Relaxed structures: BaSb

In BaSb, every Sb atom was replaced by As or Bi. Each began in the structure of BaSb, and the atoms and the lattice relaxed within its symmetry.

BaSb (P-6m2), relaxed in r2SCAN+D3(BJ) (VASP):
{"group": "P-6m2", "cell": {"a": 5.427, "c": 6.725}, "sites": [["Ba", "1a", 0, 0, 0], ["Ba", "1d", "1/3", "2/3", 0.5], ["Sb", "2i", "2/3", "1/3", 0.2215]]}

BaAs (P-6m2), relaxed in r2SCAN+D3(BJ) (VASP):
{"group": "P-6m2", "cell": {"a": 5.149, "c": 6.244}, "sites": [["As", "2i", "2/3", "1/3", 0.2083], ["Ba", "1a", 0, 0, 0], ["Ba", "1d", "1/3", "2/3", 0.5]]}

BaBi (P-6m2), unstable to distortion according to a learned potential, relaxed in r2SCAN+D3(BJ) (VASP):
{"group": "P-6m2", "cell": {"a": 5.499, "c": 6.909}, "sites": [["Ba", "1a", 0, 0, 0], ["Ba", "1d", "1/3", "2/3", 0.5], ["Bi", "2i", "2/3", "1/3", 0.2286]]}

BaAs (P-6m2), held on the lattice of BaSb, relaxed in r2SCAN+D3(BJ) (VASP):
{"group": "P-6m2", "cell": {"a": 5.427, "c": 6.726}, "sites": [["As", "2i", "2/3", "1/3", 0.196], ["Ba", "1a", 0, 0, 0], ["Ba", "1d", "1/3", "2/3", 0.5]]}
